Relaxed structures: Co3RuNi4Si4

Biaxial strain was applied to Co3RuNi4Si4 in the (100) plane. Positive strain is tensile. Indices refer to the conventional cell of the ordered crystal (P-1). The atoms and the rest of the lattice relaxed, so that the only stress is the imposed one.

Co3RuNi4Si4 (P-1), -2% biaxial strain in the (100) plane, relaxed in r2SCAN:
{"group": "P-1", "cell": {"a": 6.159, "b": 6.336, "c": 7.714, "alpha": 105.04, "beta": 105.98, "gamma": 107.35}, "sites": [["Co", "2i", 0.0444, 0.5108, 0.2911], ["Co", "2i", 0.2398, 0.2101, 0.2036], ["Co", "2i", 0.2497, 0.2883, 0.7932], ["Ni", "2i", 0.0149, 0.189, 0.4365], ["Ni", "2i", 0.0709, 0.739, 0.0603], ["Ni", "2i", 0.427, 0.7487, 0.9348], ["Ni", "2i", 0.4844, 0.3306, 0.5634], ["Ru", "2i", 0.4621, 0.9948, 0.7041], ["Si", "2i", 0.1811, 0.9651, 0.8934], ["Si", "2i", 0.1929, 0.9303, 0.3831], ["Si", "2i", 0.2821, 0.5716, 0.6096], ["Si", "2i", 0.3232, 0.5321, 0.1105]]}

Co3RuNi4Si4 (P-1), -2% biaxial strain in the (100) plane, relaxed in PBEsol:
{"group": "P-1", "cell": {"a": 6.133, "b": 6.323, "c": 7.72, "alpha": 105.15, "beta": 106.08, "gamma": 106.98}, "sites": [["Co", "2i", 0.0429, 0.51, 0.2893], ["Co", "2i", 0.2404, 0.2118, 0.2056], ["Co", "2i", 0.2489, 0.2865, 0.7913], ["Ni", "2i", 0.0142, 0.1887, 0.4353], ["Ni", "2i", 0.071, 0.7401, 0.0609], ["Ni", "2i", 0.4267, 0.7456, 0.9336], ["Ni", "2i", 0.485, 0.3286, 0.5633], ["Ru", "2i", 0.4629, 0.9952, 0.7073], ["Si", "2i", 0.1815, 0.9671, 0.8955], ["Si", "2i", 0.1953, 0.9286, 0.3849], ["Si", "2i", 0.2802, 0.5714, 0.6077], ["Si", "2i", 0.3235, 0.5305, 0.1097]]}

Co3RuNi4Si4 (P-1), -1% biaxial strain in the (100) plane, relaxed in r2SCAN:
{"group": "P-1", "cell": {"a": 6.222, "b": 6.304, "c": 7.792, "alpha": 105.23, "beta": 105.98, "gamma": 107.91}, "sites": [["Co", "2i", 0.0436, 0.5082, 0.2931], ["Co", "2i", 0.2398, 0.2082, 0.2024], ["Co", "2i", 0.2504, 0.2899, 0.7944], ["Ni", "2i", 0.0145, 0.1843, 0.4369], ["Ni", "2i", 0.0704, 0.7369, 0.0597], ["Ni", "2i", 0.428, 0.7531, 0.936], ["Ni", "2i", 0.4857, 0.3317, 0.5632], ["Ru", "2i", 0.4618, 0.9954, 0.7027], ["Si", "2i", 0.179, 0.962, 0.8908], ["Si", "2i", 0.1933, 0.9288, 0.3819], ["Si", "2i", 0.2839, 0.57, 0.6112], ["Si", "2i", 0.324, 0.5341, 0.1118]]}

Co3RuNi4Si4 (P-1), -1% biaxial strain in the (100) plane, relaxed in PBEsol:
{"group": "P-1", "cell": {"a": 6.196, "b": 6.283, "c": 7.799, "alpha": 105.34, "beta": 106.08, "gamma": 107.49}, "sites": [["Co", "2i", 0.0419, 0.5069, 0.2909], ["Co", "2i", 0.2405, 0.2099, 0.2048], ["Co", "2i", 0.2496, 0.2884, 0.7923], ["Ni", "2i", 0.0135, 0.184, 0.4358], ["Ni", "2i", 0.0702, 0.738, 0.0604], ["Ni", "2i", 0.4283, 0.7508, 0.935], ["Ni", "2i", 0.4865, 0.3302, 0.5632], ["Ru", "2i", 0.4627, 0.9962, 0.7058], ["Si", "2i", 0.1789, 0.9642, 0.8928], ["Si", "2i", 0.1958, 0.9271, 0.3837], ["Si", "2i", 0.2814, 0.57, 0.6091], ["Si", "2i", 0.3246, 0.5323, 0.1107]]}

Co3RuNi4Si4 (P-1), +1% biaxial strain in the (100) plane, relaxed in r2SCAN:
{"group": "P-1", "cell": {"a": 6.269, "b": 6.348, "c": 7.886, "alpha": 105.63, "beta": 105.12, "gamma": 108.93}, "sites": [["Co", "2i", 0.0055, 0.0391, 0.2994], ["Co", "2i", 0.208, 0.7455, 0.2027], ["Co", "2i", 0.4959, 0.4555, 0.7034], ["Ni", "2i", 0.178, 0.5089, 0.4375], ["Ni", "2i", 0.2295, 0.0749, 0.063], ["Ni", "2i", 0.2597, 0.4238, 0.9371], ["Ni", "2i", 0.3241, 0.9885, 0.5587], ["Ru", "2i", 0.2958, 0.7611, 0.7998], ["Si", "2i", 0.0472, 0.3264, 0.1141], ["Si", "2i", 0.0705, 0.2895, 0.613], ["Si", "2i", 0.4236, 0.211, 0.3867], ["Si", "2i", 0.4526, 0.1866, 0.88]]}

Co3RuNi4Si4 (P-1), +1% biaxial strain in the (100) plane, relaxed in PBEsol:
{"group": "P-1", "cell": {"a": 6.235, "b": 6.321, "c": 7.896, "alpha": 105.82, "beta": 105.21, "gamma": 108.37}, "sites": [["Co", "2i", 0.0042, 0.0369, 0.2963], ["Co", "2i", 0.2089, 0.7462, 0.2058], ["Co", "2i", 0.4973, 0.4572, 0.7062], ["Ni", "2i", 0.1787, 0.5068, 0.4367], ["Ni", "2i", 0.2309, 0.0738, 0.0633], ["Ni", "2i", 0.2587, 0.4246, 0.9359], ["Ni", "2i", 0.324, 0.9901, 0.5596], ["Ru", "2i", 0.2938, 0.7592, 0.7963], ["Si", "2i", 0.0444, 0.3272, 0.1115], ["Si", "2i", 0.0711, 0.2863, 0.6106], ["Si", "2i", 0.4227, 0.2137, 0.3884], ["Si", "2i", 0.4563, 0.1858, 0.8822]]}

Co3RuNi4Si4 (P-1), +2% biaxial strain in the (100) plane, relaxed in r2SCAN:
{"group": "P-1", "cell": {"a": 6.263, "b": 6.411, "c": 7.879, "alpha": 105.6, "beta": 104.13, "gamma": 109.41}, "sites": [["Co", "2i", 0.0058, 0.0398, 0.3003], ["Co", "2i", 0.205, 0.7431, 0.2004], ["Co", "2i", 0.4956, 0.4552, 0.7023], ["Ni", "2i", 0.1766, 0.5096, 0.438], ["Ni", "2i", 0.2287, 0.0737, 0.0629], ["Ni", "2i", 0.2624, 0.4244, 0.9372], ["Ni", "2i", 0.3243, 0.9877, 0.5582], ["Ru", "2i", 0.2969, 0.762, 0.801], ["Si", "2i", 0.0501, 0.3257, 0.1156], ["Si", "2i", 0.0701, 0.2904, 0.6144], ["Si", "2i", 0.4241, 0.2104, 0.3862], ["Si", "2i", 0.4521, 0.186, 0.8791]]}

Co3RuNi4Si4 (P-1), +2% biaxial strain in the (100) plane, relaxed in PBEsol:
{"group": "P-1", "cell": {"a": 6.222, "b": 6.384, "c": 7.895, "alpha": 105.85, "beta": 104.22, "gamma": 108.76}, "sites": [["Co", "2i", 0.0041, 0.0371, 0.2967], ["Co", "2i", 0.2062, 0.7439, 0.2041], ["Co", "2i", 0.4974, 0.4572, 0.7057], ["Ni", "2i", 0.1771, 0.5069, 0.4372], ["Ni", "2i", 0.2301, 0.0724, 0.0634], ["Ni", "2i", 0.2612, 0.4259, 0.9359], ["Ni", "2i", 0.3243, 0.9897, 0.5592], ["Ru", "2i", 0.295, 0.7601, 0.797], ["Si", "2i", 0.0468, 0.3268, 0.1127], ["Si", "2i", 0.0707, 0.2867, 0.6117], ["Si", "2i", 0.423, 0.2137, 0.3883], ["Si", "2i", 0.4557, 0.1851, 0.8815]]}

Co3RuNi4Si4 (P-1), +2% biaxial strain in the (100) plane, other dimensions held, relaxed in r2SCAN:
{"group": "P-1", "cell": {"a": 6.312, "b": 6.41, "c": 7.977, "alpha": 105.81, "beta": 105.12, "gamma": 108.73}, "sites": [["Co", "2i", 0.0061, 0.0388, 0.3004], ["Co", "2i", 0.2075, 0.7442, 0.202], ["Co", "2i", 0.4953, 0.4555, 0.7026], ["Ni", "2i", 0.1776, 0.5085, 0.4379], ["Ni", "2i", 0.2294, 0.0749, 0.0632], ["Ni", "2i", 0.2602, 0.4241, 0.9374], ["Ni", "2i", 0.3242, 0.9886, 0.5588], ["Ru", "2i", 0.2956, 0.7617, 0.8003], ["Si", "2i", 0.0476, 0.3262, 0.1145], ["Si", "2i", 0.0702, 0.2905, 0.6137], ["Si", "2i", 0.4242, 0.2103, 0.3865], ["Si", "2i", 0.4525, 0.1861, 0.8801]]}

Co3RuNi4Si4 (P-1), +2% biaxial strain in the (100) plane, other dimensions held, relaxed in PBEsol:
{"group": "P-1", "cell": {"a": 6.284, "b": 6.384, "c": 7.984, "alpha": 105.93, "beta": 105.21, "gamma": 108.24}, "sites": [["Co", "2i", 0.005, 0.0368, 0.2974], ["Co", "2i", 0.2085, 0.7449, 0.2049], ["Co", "2i", 0.4965, 0.4572, 0.7053], ["Ni", "2i", 0.1783, 0.5065, 0.4371], ["Ni", "2i", 0.2308, 0.0738, 0.0634], ["Ni", "2i", 0.2593, 0.4249, 0.9363], ["Ni", "2i", 0.3241, 0.99, 0.5597], ["Ru", "2i", 0.2937, 0.7598, 0.7969], ["Si", "2i", 0.0449, 0.3269, 0.112], ["Si", "2i", 0.0707, 0.2874, 0.6114], ["Si", "2i", 0.4233, 0.2128, 0.388], ["Si", "2i", 0.4559, 0.1854, 0.8821]]}
